Relaxed structures: CoNiSi2

Shear strain was applied to CoNiSi2 between [010] and [001]. The strain is the decrease of the right angle between them, in hundredths of a radian. Only the atoms relaxed in the strained cells.

CoNiSi2 (P21), +1.8% shear strain between [010] and [001], relaxed in r2SCAN (VASP):
8
Lattice="-0.0398 -4.4192 0.0003 4.4163 0.0398 0 -0.0002 -0.0189 4.4106" pbc="T T T"
Ni 2.827 -3.75 0.439
Si 0.656 -2.877 0.434
Co 3.75 -1.511 1.744
Si 1.524 -0.687 1.796
Si 3.707 -3.698 2.611
Co 1.524 -2.873 2.672
Si 2.878 -1.536 3.975
Ni 0.64 -0.661 3.974

CoNiSi2 (P21), +1.8% shear strain between [010] and [001], relaxed in PBEsol (VASP):
8
Lattice="-0.0398 -4.4227 0 4.4208 0.0398 0 -0.0002 -0.0187 4.4134" pbc="T T T"
Ni 2.831 -3.753 0.438
Si 0.659 -2.881 0.433
Co 3.753 -1.511 1.744
Si 1.524 -0.69 1.799
Si 3.709 -3.699 2.61
Co 1.525 -2.876 2.674
Si 2.882 -1.535 3.978
Ni 0.64 -0.662 3.977

CoNiSi2 (P21), +3.6% shear strain between [010] and [001], relaxed in r2SCAN (VASP):
8
Lattice="-0.0795 -4.4192 0.0003 4.4163 0.0795 0 -0.0003 -0.0189 4.4106" pbc="T T T"
Ni 2.797 -3.725 0.44
Si 0.629 -2.875 0.433
Co 3.738 -1.473 1.746
Si 1.516 -0.672 1.793
Si 3.676 -3.66 2.608
Co 1.496 -2.857 2.675
Si 2.864 -1.512 3.973
Ni 0.63 -0.659 3.975

CoNiSi2 (P21), +3.6% shear strain between [010] and [001], relaxed in PBEsol (VASP):
8
Lattice="-0.0796 -4.4227 0 4.4208 0.0796 0 -0.0003 -0.0187 4.4134" pbc="T T T"
Ni 2.802 -3.727 0.439
Si 0.632 -2.879 0.432
Co 3.742 -1.473 1.747
Si 1.517 -0.675 1.796
Si 3.677 -3.662 2.608
Co 1.496 -2.861 2.677
Si 2.868 -1.51 3.977
Ni 0.629 -0.66 3.978

CoNiSi2 (P21), +5.4% shear strain between [010] and [001], relaxed in r2SCAN (VASP):
8
Lattice="-0.1193 -4.4192 0.0003 4.4163 0.1193 0 -0.0005 -0.0189 4.4106" pbc="T T T"
Ni 2.768 -3.699 0.442
Si 0.601 -2.875 0.432
Co 3.726 -1.435 1.748
Si 1.508 -0.658 1.79
Si 3.644 -3.622 2.606
Co 1.467 -2.843 2.678
Si 2.85 -1.487 3.972
Ni 0.62 -0.658 3.976

CoNiSi2 (P21), +5.4% shear strain between [010] and [001], relaxed in PBEsol (VASP):
8
Lattice="-0.1194 -4.4227 0 4.4208 0.1194 0 -0.0005 -0.0187 4.4134" pbc="T T T"
Ni 2.774 -3.7 0.441
Si 0.605 -2.878 0.432
Co 3.731 -1.434 1.749
Si 1.51 -0.661 1.793
Si 3.645 -3.624 2.606
Co 1.466 -2.846 2.68
Si 2.853 -1.485 3.975
Ni 0.619 -0.659 3.979
